Relaxed structures: Ge

In pure Ge, every Ge atom was replaced by C, Al, Si or Sn. Each began in the structure of Ge, and the atoms and the lattice relaxed within its symmetry.

Al (Ia-3d), unstable to distortion according to a learned potential, relaxed in PBE (GPAW):
{"group": "Ia-3d", "cell": {"a": 7.231}, "sites": [["Al", "16b", 0.125, 0.125, 0.125]]}
